Relaxed structures: Sc5PdGe4

In Sc5PdGe4, every Ge atom was replaced by Zn, In or Sn. Each began in the structure of Sc5PdGe4, and the atoms and the lattice relaxed within its symmetry.

Sc5PdGe4 (P4/mmm), relaxed in r2SCAN:
{"group": "P4/mmm", "cell": {"a": 3.144, "c": 18.781}, "sites": [["Ge", "2h", 0.5, 0.5, 0.1028], ["Ge", "2h", 0.5, 0.5, 0.3076], ["Pd", "1d", 0.5, 0.5, 0.5], ["Sc", "1a", 0, 0, 0], ["Sc", "2g", 0, 0, 0.2069], ["Sc", "2g", 0, 0, 0.4065]]}

Sc5PdZn4 (P4/mmm), relaxed in PBEsol:
{"group": "P4/mmm", "cell": {"a": 3.302, "c": 16.386}, "sites": [["Pd", "1d", 0.5, 0.5, 0.5], ["Sc", "1a", 0, 0, 0], ["Sc", "2g", 0, 0, 0.2012], ["Sc", "2g", 0, 0, 0.4027], ["Zn", "2h", 0.5, 0.5, 0.1009], ["Zn", "2h", 0.5, 0.5, 0.3009]]}

Sc5PdIn4 (P4/mmm), relaxed in PBEsol:
{"group": "P4/mmm", "cell": {"a": 3.253, "c": 19.705}, "sites": [["In", "2h", 0.5, 0.5, 0.1046], ["In", "2h", 0.5, 0.5, 0.3129], ["Pd", "1d", 0.5, 0.5, 0.5], ["Sc", "1a", 0, 0, 0], ["Sc", "2g", 0, 0, 0.2093], ["Sc", "2g", 0, 0, 0.4181]]}

Sc5PdSn4 (P4/mmm), relaxed in PBEsol:
{"group": "P4/mmm", "cell": {"a": 3.242, "c": 20.04}, "sites": [["Pd", "1d", 0.5, 0.5, 0.5], ["Sc", "1a", 0, 0, 0], ["Sc", "2g", 0, 0, 0.2103], ["Sc", "2g", 0, 0, 0.4181], ["Sn", "2h", 0.5, 0.5, 0.1049], ["Sn", "2h", 0.5, 0.5, 0.3138]]}

Sc5PdIn4 (P4/mmm), held on the lattice of Sc5PdGe4, relaxed in r2SCAN:
{"group": "P4/mmm", "cell": {"a": 3.144, "c": 18.782}, "sites": [["In", "2h", 0.5, 0.5, 0.1037], ["In", "2h", 0.5, 0.5, 0.3107], ["Pd", "1d", 0.5, 0.5, 0.5], ["Sc", "1a", 0, 0, 0], ["Sc", "2g", 0, 0, 0.2074], ["Sc", "2g", 0, 0, 0.4148]]}

Sc5PdIn4 (P4/mmm), held on the lattice of Sc5PdGe4, relaxed in PBEsol:
{"group": "P4/mmm", "cell": {"a": 3.102, "c": 18.728}, "sites": [["In", "2h", 0.5, 0.5, 0.1035], ["In", "2h", 0.5, 0.5, 0.3102], ["Pd", "1d", 0.5, 0.5, 0.5], ["Sc", "1a", 0, 0, 0], ["Sc", "2g", 0, 0, 0.207], ["Sc", "2g", 0, 0, 0.4142]]}
